Trigonal Ir3AgCo2Al6 from first principles

This crystal was built from Ir3RhCo2Al6 (P-3m1; itself made from IrCoAl2 by substitution) by replacing Rh by Ag.

VASP relaxed the cell in PBE, with PBE PAW potentials (Al, Co, Ag, Ir), a 500 eV cutoff, Gaussian smearing of 0.1 eV. A copy was also relaxed with the machine-learned potential PET-OMat-S.

Computing times, on virtual CPUs of a shared server
Method | k-points | One run
PBE (VASP) | 9×9×3 | 2.4 min on 2 CPUs
PET-OMat-S | n/a | under 1 s on 1 CPU
One run is the wall time to compute the 12-atom cell from scratch, at fixed geometry with those k-points, plus any analysis of its bands, orbitals and charges, which differs between methods.

The density of states is a broadened average over interpolated bands, and can be 20% or more from the value at the Fermi level itself. The properties listed below are for a state with no moment on Co.

data_Ir3AgCo2Al6
_symmetry_space_group_name_H-M 'P-3m1'
_symmetry_Int_Tables_number 164
_cell_length_a 4.225
_cell_length_b 4.225
_cell_length_c 10.529
_cell_angle_alpha 90
_cell_angle_beta 90
_cell_angle_gamma 120
loop_
_atom_site_label
_atom_site_fract_x
_atom_site_fract_y
_atom_site_fract_z
Al1 0.6667 0.3333 0.4192
Al2 0 0 0.2608
Al3 0.3333 0.6667 0.0985
Co1 0.3333 0.6667 0.341
Ag1 0 0 0
Ir1 0 0 0.5
Ir2 0.6667 0.3333 0.1774

At 0 K, PET-OMat-S finds no imaginary vibration in a supercell of 48 atoms.

Formation energy (eV/atom): PBE gives −0.654, PET-OMat-S gives −0.653
Volume per atom (Å³): PBE gives 13.57, PET-OMat-S gives 13.54
Bulk modulus (GPa): PET-OMat-S gives 174
Density of states within 0.4 eV of E_F (states/eV per atom): PBE gives 0.38

It has no band gap in PBE, and the states at the Fermi level are mainly Co d and Ir d.